Computed properties of Be2Pd3 (Fmmm)

Be2Pd3 was derived from Ti2Pd3 (Cmcm) by replacing Ti by Be.

Structure relaxed by r2SCAN in the program VASP. Relaxed separately: the machine-learned potential PET-OMAD-S.

Computing times, on virtual CPUs of a shared server
Method | k-points | Work | Runs | Total CPU time
r2SCAN (VASP) | 7×7×7 | 6 cells of 10 atoms, relaxed | 30 | 8.8 h
PET-OMAD-S | n/a | 6 cells of 10 atoms, relaxed, some with phonons and elastic constants | 153 | 2.3 min
This crystal was computed as one of a series. A total includes any relaxation, mostly from another method's geometry, and further runs for band edges, spin states, other properties or references, whose cells and meshes can differ.

The cell's proportions changed by 29% as it relaxed. To within 0.02 Å, the relaxed crystal has the higher symmetry I4/mmm. In a test of crystals so near a higher symmetry, about one in twenty had stopped over 1 meV per atom short of its minimum. The density of states is a broadened average over interpolated bands, and can be 20% or more from the value at the Fermi level itself. A review of the runs doubts the density of states, as the average over energy may be far from the value at the Fermi level itself, and can even change the other way.

The crystal is orthorhombic (Fmmm). Its 10-atom cell in extended XYZ format, in Å:
10
Lattice="7.7132 -1.9665 0 7.7132 1.9665 0 0 0 3.9277" pbc="T T T"
Be 9.199 -0.983 2.946
Be 6.228 0.983 0.982
Be 6.228 -0.983 2.946
Be 9.199 0.983 0.982
Pd 4.903 -0.983 0.982
Pd 10.523 0.983 2.946
Pd 4.903 0.983 2.946
Pd 10.523 -0.983 0.982
Pd 7.713 0.983 2.946
Pd 7.713 -0.983 0.982

At 0 K, PET-OMAD-S finds no imaginary vibration in a supercell of 20 atoms.

Property | r2SCAN | PET-OMAD-S
Formation energy (eV/atom) | −0.559 | −0.587
Volume per atom (Å³) | 11.91 | 11.67
Bulk modulus (GPa) | n/a | 177
Density of states within 0.4 eV of E_F (states/eV per atom) | 0.26 | n/a

It has no band gap in r2SCAN, and the states at the Fermi level are mainly Pd d and Pd p.